Relaxed structures: InBP2

A uniaxial stress strained InBP2 along [1-100]. Positive strain is tensile. Indices refer to the conventional cell of the ordered crystal (R3m). The atoms and the rest of the lattice relaxed, so that the only stress is the imposed one.

InBP2 (R3m), -1.2% uniaxial strain along [1-100], relaxed in r2SCAN:
{"group": "Cm", "cell": {"a": 6.282, "b": 3.687, "c": 6.617, "beta": 108.36}, "sites": [["B", "2a", 0.0025, 0, 0.0093], ["In", "2a", 0.0044, 0.5, 0.5105], ["P", "2a", 0.1044, 0, 0.3179], ["P", "2a", 0.1386, 0.5, 0.9123]]}

InBP2 (R3m), -1.2% uniaxial strain along [1-100], relaxed in PBEsol:
{"group": "Cm", "cell": {"a": 6.207, "b": 3.641, "c": 6.61, "beta": 108.12}, "sites": [["B", "2a", 0.0028, 0, 0.0073], ["In", "2a", 0.0049, 0.5, 0.5136], ["P", "2a", 0.1029, 0, 0.3151], ["P", "2a", 0.1393, 0.5, 0.9139]]}

InBP2 (R3m), +1.2% uniaxial strain along [1-100], relaxed in r2SCAN:
{"group": "Cm", "cell": {"a": 6.435, "b": 3.656, "c": 6.621, "beta": 108.96}, "sites": [["B", "2a", 0.4957, 0.5, 0.9904], ["In", "2a", 0.4981, 0, 0.4909], ["P", "2a", 0.3638, 0, 0.0878], ["P", "2a", 0.3925, 0.5, 0.6809]]}

InBP2 (R3m), +1.2% uniaxial strain along [1-100], relaxed in PBEsol:
{"group": "Cm", "cell": {"a": 6.358, "b": 3.612, "c": 6.609, "beta": 108.8}, "sites": [["B", "2a", 0.4974, 0.5, 0.9924], ["In", "2a", 0.4965, 0, 0.4881], ["P", "2a", 0.3636, 0, 0.0862], ["P", "2a", 0.3925, 0.5, 0.6834]]}

InBP2 (R3m), +2.4% uniaxial strain along [1-100], relaxed in r2SCAN:
{"group": "Cm", "cell": {"a": 6.511, "b": 3.641, "c": 6.62, "beta": 109.21}, "sites": [["B", "2a", 0.4939, 0.5, 0.9903], ["In", "2a", 0.4997, 0, 0.4916], ["P", "2a", 0.3651, 0, 0.0878], ["P", "2a", 0.3913, 0.5, 0.6804]]}

InBP2 (R3m), +2.4% uniaxial strain along [1-100], relaxed in PBEsol:
{"group": "Cm", "cell": {"a": 6.433, "b": 3.598, "c": 6.61, "beta": 109.11}, "sites": [["B", "2a", 0.4966, 0.5, 0.9923], ["In", "2a", 0.4976, 0, 0.4888], ["P", "2a", 0.3649, 0, 0.0861], ["P", "2a", 0.391, 0.5, 0.6828]]}

InBP2 (R3m), +2.4% uniaxial strain along [1-100], other dimensions held, relaxed in r2SCAN:
{"group": "Cm", "cell": {"a": 6.511, "b": 3.671, "c": 6.636, "beta": 109.09}, "sites": [["B", "2a", 0.4943, 0.5, 0.9898], ["In", "2a", 0.4993, 0, 0.4922], ["P", "2a", 0.3646, 0, 0.0879], ["P", "2a", 0.3917, 0.5, 0.6801]]}

InBP2 (R3m), +2.4% uniaxial strain along [1-100], other dimensions held, relaxed in PBEsol:
{"group": "Cm", "cell": {"a": 6.433, "b": 3.627, "c": 6.625, "beta": 108.88}, "sites": [["B", "2a", 0.4963, 0.5, 0.9916], ["In", "2a", 0.4978, 0, 0.4895], ["P", "2a", 0.3642, 0, 0.0864], ["P", "2a", 0.3917, 0.5, 0.6825]]}
